Relaxed structures: Ni3Se2

Biaxial strain was applied to Ni3Se2 in the (0001) plane. Positive strain is tensile. The atoms and the rest of the lattice relaxed, so that the only stress is the imposed one.

Ni3Se2 (R32), relaxed in LDA (SIESTA):
{"group": "R32", "cell": {"a": 5.94, "c": 7.072}, "sites": [["Ni", "9e", 0, 0.7548, 0.5], ["Se", "6c", 0, 0, 0.235]]}

Ni3Se2 (R32), -0.5% biaxial strain in the (0001) plane, relaxed in PBEsol (VASP):
{"group": "R32", "cell": {"a": 5.912, "c": 7.149}, "sites": [["Ni", "9e", 0, 0.7528, 0.5], ["Se", "6c", 0, 0, 0.2398]]}

Ni3Se2 (R32), -0.5% biaxial strain in the (0001) plane, relaxed in PBE (GPAW):
{"group": "R32", "cell": {"a": 6.007, "c": 7.283}, "sites": [["Ni", "9e", 0, 0.7524, 0.5], ["Se", "6c", 0, 0, 0.2419]]}

Ni3Se2 (R32), -0.5% biaxial strain in the (0001) plane, relaxed in LDA (SIESTA):
{"group": "R32", "cell": {"a": 5.91, "c": 7.097}, "sites": [["Ni", "9e", 0, 0.755, 0.5], ["Se", "6c", 0, 0, 0.235]]}

Ni3Se2 (R32), -1% biaxial strain in the (0001) plane, relaxed in PBEsol (VASP):
{"group": "R32", "cell": {"a": 5.883, "c": 7.175}, "sites": [["Ni", "9e", 0, 0.7529, 0.5], ["Se", "6c", 0, 0, 0.24]]}

Ni3Se2 (R32), -1% biaxial strain in the (0001) plane, relaxed in PBE (GPAW):
{"group": "R32", "cell": {"a": 5.977, "c": 7.311}, "sites": [["Ni", "9e", 0, 0.7524, 0.5], ["Se", "6c", 0, 0, 0.242]]}

Ni3Se2 (R32), -1% biaxial strain in the (0001) plane, relaxed in LDA (SIESTA):
{"group": "R32", "cell": {"a": 5.88, "c": 7.123}, "sites": [["Ni", "9e", 0, 0.7552, 0.5], ["Se", "6c", 0, 0, 0.2351]]}

Ni3Se2 (R32), -1.5% biaxial strain in the (0001) plane, relaxed in PBEsol (VASP):
{"group": "R32", "cell": {"a": 5.853, "c": 7.204}, "sites": [["Ni", "9e", 0, 0.7529, 0.5], ["Se", "6c", 0, 0, 0.2402]]}

Ni3Se2 (R32), -1.5% biaxial strain in the (0001) plane, relaxed in PBE (GPAW):
{"group": "R32", "cell": {"a": 5.947, "c": 7.34}, "sites": [["Ni", "9e", 0, 0.7525, 0.5], ["Se", "6c", 0, 0, 0.2423]]}

Ni3Se2 (R32), -1.5% biaxial strain in the (0001) plane, relaxed in r2SCAN (GPAW):
{"group": "R32", "cell": {"a": 5.892, "c": 7.285}, "sites": [["Ni", "9e", 0, 0.7531, 0.5], ["Se", "6c", 0, 0, 0.2423]]}

Ni3Se2 (R32), -1.5% biaxial strain in the (0001) plane, relaxed in LDA (SIESTA):
{"group": "R32", "cell": {"a": 5.851, "c": 7.151}, "sites": [["Ni", "9e", 0, 0.7554, 0.5], ["Se", "6c", 0, 0, 0.2353]]}

Ni3Se2 (R32), -1.5% biaxial strain in the (0001) plane, other dimensions held, relaxed in PBEsol (VASP):
{"group": "R32", "cell": {"a": 5.853, "c": 7.123}, "sites": [["Ni", "9e", 0, 0.7533, 0.5], ["Se", "6c", 0, 0, 0.2382]]}

Ni3Se2 (R32), -1.5% biaxial strain in the (0001) plane, other dimensions held, relaxed in PBE (GPAW):
{"group": "R32", "cell": {"a": 5.947, "c": 7.258}, "sites": [["Ni", "9e", 0, 0.7528, 0.5], ["Se", "6c", 0, 0, 0.2402]]}

Ni3Se2 (R32), -1.5% biaxial strain in the (0001) plane, other dimensions held, relaxed in LDA (SIESTA):
{"group": "R32", "cell": {"a": 5.851, "c": 7.072}, "sites": [["Ni", "9e", 0, 0.7557, 0.5], ["Se", "6c", 0, 0, 0.2332]]}
